Magnetic moments of HgMn2O4 (Fddd)

The starting structure is Materials Project mp-1176488.

Method
VASP relaxed the atoms and the lattice in PBE+U, with PBE PAW potentials (O, Mn_pv, Hg), a 520 eV cutoff, Gaussian smearing of 0.05 eV, U = 3.9 eV on Mn d and 5×5×5 k-points along the computed cell's own vectors. r2SCAN was run once at that geometry, with no U, from the same starting spins. The spins are collinear and spin–orbit coupling is left out, so no moment has an orbital part. An atom's moment is the part within a sphere round it, so the atoms' moments needn't add up to the cell's. In a test, such moments on V to Ni lay typically 0.2 to 0.4 μB from measured ordered moments. In a test, a search of spin orders like the one below ended with antiparallel spins for three in four known antiferromagnets, and with parallel ones for seven in eight ferromagnets.

Computing times, on virtual CPUs of a shared server
Method | k-points | Work | Runs | Total CPU time
PBE+U (VASP) | 5×5×5 | 1 cell of 14 atoms, relaxed | 7 | 1.9 h
r2SCAN (VASP) | 5×5×5 | 1 cell of 14 atoms, fixed geometry | 1 | 34 min
A total includes any relaxation, mostly from another method's geometry, and further runs for band edges, spin states, other properties or references, whose cells and meshes can differ.

The PBE+U formation energy is against the pure elements, each relaxed by the same method but with no U on Mn. It includes the fitted corrections of Wang et al. (2021) that the Materials Project uses: −0.687 eV for each O and −1.668 eV for each Mn. In a test on known compounds, such values lay typically 0.05 eV per atom from measured enthalpies, and over 0.18 in one case of ten. It doesn't show whether the crystal is stable against other compounds.

Structure
The crystal is orthorhombic (Fddd). Its 14-atom cell in JSON:
{"lattice_angstrom": [[0.0, 4.2431, 5.0563], [4.1945, 0.0, 5.0563], [4.1945, 4.2431, 0.0]], "species": ["O", "O", "O", "O", "O", "O", "O", "O", "Mn", "Mn", "Mn", "Mn", "Hg", "Hg"], "fractional": [[0.8574, 0.4311, 0.8543], [0.8189, 0.3926, 0.3929], [0.8543, 0.8571, 0.8574], [0.8571, 0.8543, 0.4311], [0.3926, 0.8189, 0.3957], [0.4311, 0.8574, 0.8571], [0.3957, 0.3929, 0.3926], [0.3929, 0.3957, 0.8189], [0.625, 0.625, 0.625], [0.125, 0.625, 0.625], [0.625, 0.625, 0.125], [0.625, 0.125, 0.625], [0.0, 0.0, 0.0], [0.25, 0.25, 0.25]]}

Spin moments in μB, in the same order of atoms:
PBE+U: 0.02 −0.02 −0.02 0.02 0.02 −0.02 −0.02 0.02 3.88 3.88 −3.88 −3.88 0.00 0.00
r2SCAN: 0.04 −0.04 −0.04 0.04 0.04 −0.04 −0.04 0.04 3.73 3.73 −3.73 −3.73 0.00 0.00

Results
Net spin moment of the 14-atom cell: PBE+U gives 0.00 μB, r2SCAN gives 0.00 μB
Formation energy: PBE+U gives −1.609 eV/atom
Volume: PBE+U gives 12.86 Å³ per atom

In PBE+U the state given has antiparallel spins that cancel, and a gap at the computed k-points. Its spins started with sizes of 5 μB on Mn. The crystal was first relaxed from a start with parallel spins, and two other patterns of signs were then tried at that geometry. The lower lay 17 meV per atom of Mn below the first state, so it was relaxed in its turn and is the one given. The first had parallel spins, with a net moment of 16.00 μB for this cell. An order that wasn't tried may lie lower. The relaxation kept the symmetry of the atoms and their starting spins. Any distortions of under 0.02 Å were then averaged out.